Hexagonal Ti2SiN from first principles

This crystal was derived from Ti2AlN (P63/mmc) by replacing Al by Si.

How was it computed?
Our DFT code relaxed the cell in r2SCAN, with our DFT code's soft PAW datasets, plane waves to 500 eV, Gaussian smearing of 0.1 eV. A copy was also relaxed with PBEsol (our DFT code) and the machine-learned potential PET-MAD-S 1.6.

Computing times, on virtual CPUs of a shared Intel Xeon server
Method | k-points | One run
r2SCAN (our DFT code) | 14×14×3 | 47 s on 1 CPU
PBEsol (our DFT code) | 14×14×3 | 24 s on 1 CPU
r2SCAN+SOC (our DFT code) | 14×14×3 | 1.9 min on 1 CPU
r2SCAN-L (VASP) | 14×14×3 | not given
HSE06 (our DFT code) | 11×11×3 | 54 s on 4 CPUs
HISS (our DFT code) | 11×11×3 | 53 s on 4 CPUs
PET-MAD-S 1.6 | n/a | under 1 s on 1 CPU
PBEsol+DMFT (w2dynamics) | 18×18×4 | not given
One run is the wall time to compute the 8-atom cell from scratch, at fixed geometry with those k-points, plus any analysis of its bands, orbitals and charges, which differs between methods. DMFT's k-points and times are for primitive cells, which can have fewer atoms, and one run covers its bands and all the iterations of its loop.

The resistivity is only the part that phonons cause in a perfect, ordered crystal, by the Boltzmann equation with harmonic phonons and no thermal expansion. In tests, half of 74 compounds measured 1.1 to 2 times r2SCAN's value, or 1.2 to 2.1 times PBEsol's, in part from their defects. A quarter measured more, carbides often several times as much, and a few about a third less than was computed. The mean over directions is the inverse of the mean conductivity, and is near a polycrystal's value.

Where are the atoms?
The crystal is hexagonal (P63/mmc). Its primitive cell in fractional coordinates:
a, b, c = 2.971, 2.971, 12.79 Å; α, β, γ = 90°, 90°, 120°
N 0 0 0
N 0 0 0.5
Si 0.3333 0.6667 0.25
Si 0.6667 0.3333 0.75
Ti 0.3333 0.6667 0.5929
Ti 0.6667 0.3333 0.4071
Ti 0.6667 0.3333 0.0929
Ti 0.3333 0.6667 0.9071

What is known of its stability?
At 0 K, r2SCAN finds no imaginary vibration in a supercell of 400 atoms.

What does the calculation predict?
Property | r2SCAN | PBEsol | PET-MAD-S 1.6
Formation energy (eV/atom) | −1.317 | −1.374 | −1.331
Volume per atom (Å³) | 12.22 | 12.02 | 12.40
Resistivity from phonons at 300 K (mean over directions), in μΩ cm | 12.8 | 11.9 | n/a
Bulk modulus (GPa) | n/a | 196 | 168

It has no band gap in r2SCAN, and the states at the Fermi level are mainly Ti d. It has none in HSE06 or HISS either. Dynamical mean-field theory (PBEsol+DMFT in w2dynamics; U = 4.6 eV and J = 0.57 eV on Ti d; a static U of 6 eV on N p) describes the paramagnet at 600 K. Such results depend on U and J, and some true Mott insulators stay metals. The paramagnet is a Fermi liquid. It has a mass enhancement of 1.1 and no large unscreened d moment.